Relaxed structures: In3Al2GaP3As3

Films of In3Al2GaP3As3 with (010) faces were cut to different thicknesses. Each has the bulk's composition, and bare surfaces. Indices refer to the conventional cell of the ordered crystal (Cm). On the hexagonal axes of the simpler crystal in which Al and Ga aren't told apart, (010) is of the type {11-20}. The in-plane lattice was held at the bulk's, and all atoms relaxed.

In3Al2GaP3As3 (Cm), relaxed in PBEsol (VASP):
{"group": "Cm", "cell": {"a": 7.078, "b": 12.259, "c": 7.065, "beta": 109.5}, "sites": [["Al", "4b", 0.3354, 0.1667, 0.5064], ["As", "2a", 0.4635, 0, 0.3894], ["As", "4b", 0.4629, 0.3336, 0.3894], ["Ga", "2a", 0.3355, 0.5, 0.5064], ["In", "2a", 0.3316, 0, 0.9943], ["In", "4b", 0.3314, 0.3335, 0.9943], ["P", "2a", 0.4534, 0.5, 0.8598], ["P", "4b", 0.4533, 0.1667, 0.86]]}

The (010) surface of In3Al2GaP3As3 (Cm), 6.1 Å film, relaxed in PBEsol (VASP):
12
Lattice="7.0646 0 0 -2.3624 6.6719 0 0 0 17.0884" pbc="T T F"
P -1.095 5.903 6.242
As 3.4 2.468 6.301
In 5.755 3.47 6.817
Al 3.309 0.105 6.924
P 0.252 2.439 8.544
Ga 2.527 3.142 8.544
As 2.443 5.665 8.544
In -2.105 6.562 8.544
Al 3.309 0.105 10.164
In 5.755 3.47 10.272
As 3.4 2.468 10.788
P -1.095 5.903 10.846

The (010) surface of In3Al2GaP3As3 (Cm), 12.3 Å film, relaxed in PBEsol (VASP):
24
Lattice="7.0646 0 0 -2.3624 6.6719 0 0 0 23.2182" pbc="T T F"
P -1.126 5.932 6.194
As 3.357 2.497 6.33
In 5.668 3.549 6.92
Al 3.216 0.156 7.018
In -2.239 6.64 8.388
Ga 2.407 3.237 8.485
P 0.172 2.489 8.563
As 2.358 5.724 8.592
P -1.028 5.831 10.508
As 3.508 2.418 10.566
In -1.066 3.296 10.648
Al 1.204 6.603 10.622
Al 2.386 3.267 12.596
In -2.248 6.632 12.57
P 0.153 2.495 12.711
As 2.327 5.753 12.652
As 3.539 2.388 14.626
P -1.009 5.824 14.655
Ga 1.226 6.573 14.733
In -1.058 3.304 14.831
Al 2.035 3.492 16.2
In 6.849 0.213 16.299
As 2.175 5.832 16.888
P 0.055 2.596 17.024

The (010) surface of In3Al2GaP3As3 (Cm), 18.4 Å film, relaxed in PBEsol (VASP):
36
Lattice="7.0646 0 0 -2.3624 6.6719 0 0 0 29.348" pbc="T T F"
P -1.149 5.957 6.195
As 3.33 2.516 6.342
In 5.647 3.569 6.899
Al 3.194 0.174 7.023
In -2.259 6.653 8.396
P 0.153 2.504 8.533
Ga 2.387 3.255 8.503
As 2.335 5.743 8.601
P -1.057 5.85 10.523
As 3.48 2.438 10.592
In -1.097 3.315 10.598
Al 1.175 6.623 10.627
P 0.141 2.497 12.635
Al 2.36 3.286 12.634
In -2.271 6.642 12.602
As 2.309 5.767 12.653
As 3.484 2.431 14.674
In -1.104 3.315 14.674
P -1.048 5.84 14.674
Ga 1.171 6.625 14.674
P 0.141 2.497 16.713
Al 2.36 3.286 16.714
As 2.309 5.767 16.695
In -2.271 6.642 16.746
In -1.097 3.315 18.75
Al 1.175 6.623 18.721
As 3.48 2.438 18.756
P -1.057 5.85 18.825
As 2.335 5.743 20.747
P 0.153 2.504 20.815
Ga 2.387 3.255 20.846
In -2.259 6.653 20.952
Al 3.194 0.174 22.325
In 5.647 3.569 22.449
As 3.33 2.516 23.006
P -1.149 5.957 23.153
